Relaxed structures: CoSi

In CoSi, one Co atom in 16 was replaced by Be or Hf. All runs used one cell of 32 atoms, in which the atoms and the lattice relaxed.

CoSi (P213), relaxed in vdW-DF2 (VASP):
{"group": "P2_13", "cell": {"a": 4.519}, "sites": [["Co", "4a", 0.1077, 0.1077, 0.1077], ["Si", "4a", 0.0919, 0.5918, 0.9082]]}

Be substituting for Co in CoSi (P213), 1 in 16, relaxed in r2SCAN (our DFT code):
{"group": "R3", "cell": {"a": 12.39, "c": 7.621}, "sites": [["Be", "3a", 0, 0, 0.6006], ["Co", "9b", 0.0005, 0.4978, 0.6044], ["Co", "9b", 0.015, 0.1338, 0.1312], ["Co", "9b", 0.0153, 0.6334, 0.1341], ["Co", "9b", 0.0352, 0.2078, 0.4695], ["Co", "9b", 0.1854, 0.4691, 0.4617], ["Si", "3a", 0, 0, 0.9076], ["Si", "9b", 0.0509, 0.3524, 0.6977], ["Si", "9b", 0.0536, 0.8514, 0.7039], ["Si", "9b", 0.1395, 0.118, 0.3563], ["Si", "9b", 0.1459, 0.6976, 0.6977], ["Si", "9b", 0.1669, 0.8327, 0.2407]]}

Be substituting for Co in CoSi (P213), 1 in 16, relaxed in PBEsol (our DFT code):
{"group": "R3", "cell": {"a": 12.399, "c": 7.625}, "sites": [["Be", "3a", 0, 0, 0.6008], ["Co", "9b", 0.0006, 0.4979, 0.6044], ["Co", "9b", 0.0149, 0.1338, 0.1312], ["Co", "9b", 0.0153, 0.6332, 0.134], ["Co", "9b", 0.0353, 0.2079, 0.4695], ["Co", "9b", 0.1853, 0.4693, 0.4617], ["Si", "3a", 0, 0, 0.9082], ["Si", "9b", 0.0511, 0.3526, 0.6974], ["Si", "9b", 0.0535, 0.8514, 0.7036], ["Si", "9b", 0.1394, 0.1177, 0.3564], ["Si", "9b", 0.1456, 0.6975, 0.6977], ["Si", "9b", 0.1671, 0.8327, 0.241]]}

Be substituting for Co in CoSi (P213), 1 in 16, relaxed in vdW-DF2 (VASP):
{"group": "R3", "cell": {"a": 12.771, "c": 7.855}, "sites": [["Be", "3a", 0, 0, 0.5994], ["Co", "9b", 0.001, 0.4974, 0.6077], ["Co", "9b", 0.0128, 0.1329, 0.1299], ["Co", "9b", 0.0134, 0.6328, 0.1331], ["Co", "9b", 0.0368, 0.2053, 0.4695], ["Co", "9b", 0.1847, 0.4689, 0.4604], ["Si", "3a", 0, 0, 0.9081], ["Si", "9b", 0.0518, 0.3531, 0.6969], ["Si", "9b", 0.0536, 0.8526, 0.704], ["Si", "9b", 0.1405, 0.1174, 0.3555], ["Si", "9b", 0.1447, 0.6969, 0.6974], ["Si", "9b", 0.1667, 0.8329, 0.243]]}

Hf substituting for Co in CoSi (P213), 1 in 16, relaxed in r2SCAN (our DFT code):
{"group": "R3", "cell": {"a": 12.513, "c": 7.81}, "sites": [["Co", "9b", 0.0161, 0.1367, 0.1291], ["Co", "9b", 0.0166, 0.6341, 0.1347], ["Co", "9b", 0.0382, 0.2116, 0.4681], ["Co", "9b", 0.1637, 0.3341, 0.9401], ["Co", "9b", 0.181, 0.4632, 0.4638], ["Hf", "3a", 0, 0, 0.6034], ["Si", "3a", 0, 0, 0.924], ["Si", "9b", 0.05, 0.3533, 0.7], ["Si", "9b", 0.0615, 0.8452, 0.7116], ["Si", "9b", 0.1421, 0.1217, 0.3407], ["Si", "9b", 0.1456, 0.6964, 0.6961], ["Si", "9b", 0.1687, 0.8294, 0.24]]}

Hf substituting for Co in CoSi (P213), 1 in 16, relaxed in PBEsol (our DFT code):
{"group": "R3", "cell": {"a": 12.518, "c": 7.801}, "sites": [["Co", "9b", 0.0159, 0.1366, 0.1294], ["Co", "9b", 0.0163, 0.6338, 0.1343], ["Co", "9b", 0.0383, 0.2118, 0.4678], ["Co", "9b", 0.164, 0.334, 0.94], ["Co", "9b", 0.1806, 0.463, 0.4638], ["Hf", "3a", 0, 0, 0.6043], ["Si", "3a", 0, 0, 0.924], ["Si", "9b", 0.0501, 0.3536, 0.6995], ["Si", "9b", 0.0611, 0.8456, 0.7108], ["Si", "9b", 0.1418, 0.1209, 0.3421], ["Si", "9b", 0.1454, 0.6963, 0.696], ["Si", "9b", 0.1687, 0.8294, 0.2402]]}

Hf substituting for Co in CoSi (P213), 1 in 16, relaxed in vdW-DF2 (VASP):
{"group": "R3", "cell": {"a": 12.964, "c": 8.035}, "sites": [["Co", "9b", 0.0007, 0.4982, 0.6124], ["Co", "9b", 0.012, 0.1342, 0.1296], ["Co", "9b", 0.0122, 0.6325, 0.1331], ["Co", "9b", 0.0391, 0.2074, 0.465], ["Co", "9b", 0.1733, 0.4572, 0.4602], ["Hf", "3a", 0, 0, 0.6073], ["Si", "3a", 0, 0, 0.9263], ["Si", "9b", 0.0514, 0.3567, 0.7], ["Si", "9b", 0.065, 0.8475, 0.7089], ["Si", "9b", 0.1447, 0.122, 0.343], ["Si", "9b", 0.1453, 0.6961, 0.694], ["Si", "9b", 0.1669, 0.8288, 0.2427]]}

Hf substituting for Co in CoSi (P213), 1 in 16, relaxed in HSE06 (our DFT code):
{"group": "R3", "cell": {"a": 12.479, "c": 7.758}, "sites": [["Co", "9b", 0.0149, 0.6341, 0.1335], ["Co", "9b", 0.0151, 0.1356, 0.1308], ["Co", "9b", 0.0372, 0.2094, 0.4674], ["Co", "9b", 0.1632, 0.3337, 0.9416], ["Co", "9b", 0.179, 0.4618, 0.4617], ["Hf", "3a", 0, 0, 0.6029], ["Si", "3a", 0, 0, 0.926], ["Si", "9b", 0.0505, 0.3548, 0.7014], ["Si", "9b", 0.0627, 0.8454, 0.7111], ["Si", "9b", 0.1445, 0.1232, 0.3408], ["Si", "9b", 0.1456, 0.6955, 0.6946], ["Si", "9b", 0.1682, 0.829, 0.2409]]}
